Relaxed structures: Ta

In pure Ta, every Ta atom was replaced by Ti or Nb. Each began in the structure of Ta, and the atoms and the lattice relaxed within its symmetry.

Ta (Pm-3n), relaxed in rev-vdW-DF2 (VASP):
{"group": "Pm-3n", "cell": {"a": 5.28}, "sites": [["Ta", "2a", 0, 0, 0], ["Ta", "6c", 0, 0.5, 0.25]]}

Ta (Pm-3n), relaxed in SCAN+rVV10 (VASP):
{"group": "Pm-3n", "cell": {"a": 5.232}, "sites": [["Ta", "2a", 0, 0, 0], ["Ta", "6c", 0, 0.5, 0.25]]}

Ta (Pm-3n), relaxed in HSE06 (our DFT code):
{"group": "Pm-3n", "cell": {"a": 5.294}, "sites": [["Ta", "2a", 0, 0, 0], ["Ta", "6c", 0, 0.5, 0.25]]}

Ti (Pm-3n), spin-polarized, unstable to distortion according to a learned potential, relaxed in r2SCAN (our DFT code):
{"group": "Pm-3n", "cell": {"a": 5.217}, "sites": [["Ti", "2a", 0, 0, 0], ["Ti", "6c", 0, 0.5, 0.25]]}

Ti (Pm-3n), spin-polarized, unstable to distortion according to a learned potential, relaxed in rev-vdW-DF2 (VASP):
{"group": "Pm-3n", "cell": {"a": 5.139}, "sites": [["Ti", "2a", 0, 0, 0], ["Ti", "6c", 0, 0.5, 0.25]]}

Ti (Pm-3n), spin-polarized, unstable to distortion according to a learned potential, relaxed in SCAN+rVV10 (VASP):
{"group": "Pm-3n", "cell": {"a": 5.182}, "sites": [["Ti", "2a", 0, 0, 0], ["Ti", "6c", 0, 0.5, 0.25]]}

Ti (Pm-3n), spin-polarized, unstable to distortion according to a learned potential, relaxed in HSE06 (our DFT code):
{"group": "Pm-3n", "cell": {"a": 5.238}, "sites": [["Ti", "2a", 0, 0, 0], ["Ti", "6c", 0, 0.5, 0.25]]}

Nb (Pm-3n), relaxed in r2SCAN (our DFT code):
{"group": "Pm-3n", "cell": {"a": 5.291}, "sites": [["Nb", "2a", 0, 0, 0], ["Nb", "6c", 0, 0.5, 0.25]]}

Nb (Pm-3n), relaxed in rev-vdW-DF2 (VASP):
{"group": "Pm-3n", "cell": {"a": 5.264}, "sites": [["Nb", "2a", 0, 0, 0], ["Nb", "6c", 0, 0.5, 0.25]]}

Nb (Pm-3n), relaxed in SCAN+rVV10 (VASP):
{"group": "Pm-3n", "cell": {"a": 5.263}, "sites": [["Nb", "2a", 0, 0, 0], ["Nb", "6c", 0, 0.5, 0.25]]}

Nb (Pm-3n), relaxed in HSE06 (our DFT code):
{"group": "Pm-3n", "cell": {"a": 5.279}, "sites": [["Nb", "2a", 0, 0, 0], ["Nb", "6c", 0, 0.5, 0.25]]}
